Crystal record: Au3Zn (Cmmm)

This crystal was built from Au3Ag (Cmmm) by replacing Ag by Zn.

Method
The geometry is from r2SCAN (our DFT code, 500 eV cutoff) under symmetry constraints. Values from PBEsol (our DFT code) follow a separate relaxation.

Computing times, on virtual CPUs of a shared AMD EPYC server
Method | k-points | One run
r2SCAN (our DFT code) | 7×7×12 | 44 s on 1 CPU
PBEsol (our DFT code) | 7×7×12 | 35 s on 1 CPU
MS-PBEl (VASP) | 7×7×12 | not given
r2SCAN+D3(BJ)-ATM+SOC (our DFT code) | 7×7×12 | 77 s on 1 CPU
HSE06 (our DFT code) | 6×6×10 | 69 s on 2 CPUs
HSE03 (our DFT code) | 6×6×10 | 70 s on 2 CPUs
One run is the wall time to compute the 4-atom cell from scratch, at fixed geometry with those k-points, plus any analysis of its bands, orbitals and charges, which differs between methods.

The plasma energy is the unscreened one, from the bands' slopes on the Fermi surface, which was sampled on a fine grid of its own, and not on the k-mesh. It is not the plasmon's energy, which is shifted by transitions between bands. Among metals that have been measured, Drude fits to optical data mostly come within 10% of such values for simple and noble metals. They are up to about 40% lower for transition metals and their compounds, and lower still for strongly correlated ones. The mean over directions is a root mean square. Spin-orbit coupling can matter with Au: in tests on metals with 5d elements, it lowered the plasma energy by 5% typically and 17% at most. The product ρλ of resistivity and mean free path follows from the Fermi surface alone, which was sampled on a fine grid of its own, and not on the k-mesh. It assumes one mean free path λ for all electrons, and gives neither ρ nor λ by itself. The smaller it is, the less resistivity a thin film's or wire's surfaces add. As a guide to real films it is rough: among metals that have been measured, fits to resistivity against thickness match it for some, and are larger for most, at times tenfold. The mean over directions is a harmonic one. Spin-orbit coupling can matter with Au: in tests on W and Pt, it raised ρλ by 10 to 25%.

Structure
The crystal is orthorhombic (Cmmm). Its primitive cell in extended XYZ format, in Å:
4
Lattice="2.8225 -3.785 0 2.8225 3.785 0 0 0 3.1478" pbc="T T T"
Zn 0 0 0
Au 2.823 0 0
Au 1.411 1.893 1.574
Au 1.411 -1.893 1.574

Properties
Property | r2SCAN | PBEsol
Formation energy (eV/atom) | −0.099 | −0.109
Volume per atom (Å³) | 16.81 | 16.38
Drude plasma energy (mean over directions), in eV | 7.75 | 7.47
Resistivity times mean free path, ρλ (mean over directions), in 10⁻¹⁶ Ω m² | 9.89 | 10.03

It has no band gap in r2SCAN. It has none in HSE06 or HSE03 either. The machine-learned potential MACE-MPA-0 has no result, as it relaxes the crystal to another structure.

Stability
At 0 K, PBEsol finds an imaginary vibration in a supercell of 80 atoms, which may only come from too few k-points.